Relaxed structures: Mg3Zn2S5

The amount of Ag in Mg3Zn2S5 was varied, by putting it in place of one Mg atom (site 2 of 2) in cells of 50 and 20 atoms. In each cell the atoms and the lattice relaxed.

Mg3Zn2S5 (I4/mmm), relaxed in r2SCAN (our DFT code):
{"group": "I4/mmm", "cell": {"a": 3.641, "c": 25.745}, "sites": [["Mg", "2a", 0, 0, 0], ["Mg", "4e", 0, 0, 0.1991], ["S", "2b", 0, 0, 0.5], ["S", "4e", 0, 0, 0.0996], ["S", "4e", 0, 0, 0.3013], ["Zn", "4e", 0, 0, 0.4005]]}

Mg3Zn2S5 (I4/mmm), relaxed in PBE+D3(BJ)-ATM (our DFT code):
{"group": "I4/mmm", "cell": {"a": 3.619, "c": 25.597}, "sites": [["Mg", "2a", 0, 0, 0], ["Mg", "4e", 0, 0, 0.1992], ["S", "2b", 0, 0, 0.5], ["S", "4e", 0, 0, 0.0997], ["S", "4e", 0, 0, 0.3012], ["Zn", "4e", 0, 0, 0.4004]]}

Ag substituting for Mg (site 2 of 2) in Mg3Zn2S5 (I4/mmm), 6.67% Ag, relaxed in r2SCAN (our DFT code):
{"group": "I4", "cell": {"a": 8.142, "c": 25.953}, "sites": [["Ag", "2a", 0, 0, 0.201], ["Mg", "2a", 0, 0, 0.8018], ["Mg", "2a", 0, 0, 0.9988], ["Mg", "8c", 0.0996, 0.6992, 0.3014], ["Mg", "8c", 0.1, 0.6996, 0.5], ["Mg", "8c", 0.105, 0.7011, 0.6988], ["S", "2a", 0, 0, 0.0955], ["S", "2a", 0, 0, 0.3116], ["S", "2a", 0, 0, 0.4913], ["S", "2a", 0, 0, 0.7013], ["S", "2a", 0, 0, 0.9002], ["S", "8c", 0.0947, 0.7064, 0.5998], ["S", "8c", 0.0966, 0.6992, 0.1977], ["S", "8c", 0.1012, 0.6988, 0.0019], ["S", "8c", 0.1021, 0.6995, 0.7993], ["S", "8c", 0.1119, 0.6862, 0.4005], ["Zn", "2a", 0, 0, 0.4016], ["Zn", "2a", 0, 0, 0.6066], ["Zn", "8c", 0.1014, 0.7033, 0.8999], ["Zn", "8c", 0.1024, 0.705, 0.0983]]}

Ag substituting for Mg (site 2 of 2) in Mg3Zn2S5 (I4/mmm), 6.67% Ag, relaxed in PBEsol (VASP):
{"group": "I4", "cell": {"a": 8.089, "c": 25.767}, "sites": [["Ag", "2a", 0, 0, 0.2014], ["Mg", "2a", 0, 0, 0.802], ["Mg", "2a", 0, 0, 0.9989], ["Mg", "8c", 0.0995, 0.6993, 0.301], ["Mg", "8c", 0.1, 0.6993, 0.5], ["Mg", "8c", 0.1042, 0.7014, 0.6989], ["S", "2a", 0, 0, 0.0962], ["S", "2a", 0, 0, 0.3116], ["S", "2a", 0, 0, 0.4913], ["S", "2a", 0, 0, 0.7014], ["S", "2a", 0, 0, 0.9002], ["S", "8c", 0.093, 0.7064, 0.5998], ["S", "8c", 0.0959, 0.7009, 0.1973], ["S", "8c", 0.1013, 0.6991, 0.0021], ["S", "8c", 0.1021, 0.6995, 0.7993], ["S", "8c", 0.1115, 0.6852, 0.4005], ["Zn", "2a", 0, 0, 0.4017], ["Zn", "2a", 0, 0, 0.6062], ["Zn", "8c", 0.1014, 0.7042, 0.0985], ["Zn", "8c", 0.1026, 0.7029, 0.9]]}

Ag substituting for Mg (site 2 of 2) in Mg3Zn2S5 (I4/mmm), 6.67% Ag, relaxed in PBE+D3(BJ)-ATM (our DFT code):
{"group": "I4", "cell": {"a": 8.096, "c": 25.756}, "sites": [["Ag", "2a", 0, 0, 0.2018], ["Mg", "2a", 0, 0, 0.8017], ["Mg", "2a", 0, 0, 0.9986], ["Mg", "8c", 0.0995, 0.6993, 0.3009], ["Mg", "8c", 0.1001, 0.6993, 0.4999], ["Mg", "8c", 0.1046, 0.7016, 0.699], ["S", "2a", 0, 0, 0.0959], ["S", "2a", 0, 0, 0.3109], ["S", "2a", 0, 0, 0.4927], ["S", "2a", 0, 0, 0.7012], ["S", "2a", 0, 0, 0.9001], ["S", "8c", 0.0945, 0.7055, 0.5997], ["S", "8c", 0.0969, 0.6984, 0.1978], ["S", "8c", 0.1013, 0.699, 0.0017], ["S", "8c", 0.1019, 0.6995, 0.7993], ["S", "8c", 0.11, 0.6872, 0.4004], ["Zn", "2a", 0, 0, 0.4019], ["Zn", "2a", 0, 0, 0.6051], ["Zn", "8c", 0.1002, 0.7039, 0.0988], ["Zn", "8c", 0.1024, 0.702, 0.9]]}

Ag substituting for Mg (site 2 of 2) in Mg3Zn2S5 (I4/mmm), 16.7% Ag, relaxed in r2SCAN (our DFT code):
20
Lattice="3.6403 3.6403 0 -3.6347 3.6347 0 -1.8202 -1.8202 12.9529" pbc="T T T"
Mg 0 0 0.031
S -1.817 1.817 0.011
S 1.82 1.82 0.006
Mg 0.003 3.638 0.001
S 0 0 2.582
Zn -1.817 1.817 2.596
Zn 1.82 1.82 2.554
S 0.003 3.638 2.569
S 1.82 1.82 5.046
Mg 0.003 3.638 5.143
Mg 0 0 5.152
S -1.817 1.817 5.157
S 0 0 7.806
Mg -1.817 1.817 7.805
Ag 1.82 1.82 7.766
S 0.003 3.638 7.807
Zn 0 0 10.382
S -1.817 1.817 10.377
S 1.82 1.82 10.427
Zn 0.003 3.638 10.407

Ag substituting for Mg (site 2 of 2) in Mg3Zn2S5 (I4/mmm), 16.7% Ag, relaxed in PBEsol (VASP):
20
Lattice="3.6172 3.6172 0 -3.6111 3.6111 0 -1.8086 -1.8086 12.8336" pbc="T T T"
Mg 0 0 0.022
S -1.806 1.806 0.01
Mg 0.003 3.614 0.003
Zn 1.809 1.809 2.522
S 0 0 2.561
Zn -1.806 1.806 2.576
S 0.003 3.614 2.553
S 1.809 1.809 5.011
Mg 0 0 5.118
S -1.806 1.806 5.107
Mg 0.003 3.614 5.114
S 0 0 7.741
Mg -1.806 1.806 7.732
Ag 1.809 1.809 7.684
S 0.003 3.614 7.747
Zn 0 0 10.275
S -1.806 1.806 10.286
S 1.809 1.809 10.3
Zn 0.003 3.614 10.308
S 0 0 12.832

Ag substituting for Mg (site 2 of 2) in Mg3Zn2S5 (I4/mmm), 16.7% Ag, relaxed in PBE+D3(BJ)-ATM (our DFT code):
20
Lattice="3.6215 3.6215 0 -3.616 3.616 0 -1.8108 -1.8108 12.8612" pbc="T T T"
Mg 0 0 0.031
S -1.808 1.808 0.014
S 1.811 1.811 0
Mg 0.003 3.619 0.002
Zn 1.811 1.811 2.524
S 0 0 2.569
Zn -1.808 1.808 2.586
S 0.003 3.619 2.556
S 1.811 1.811 5.013
Mg 0 0 5.125
S -1.808 1.808 5.13
Mg 0.003 3.619 5.118
S 0 0 7.747
Mg -1.808 1.808 7.747
Ag 1.811 1.811 7.701
S 0.003 3.619 7.751
Zn 0 0 10.297
S -1.808 1.808 10.303
S 1.811 1.811 10.345
Zn 0.003 3.619 10.331
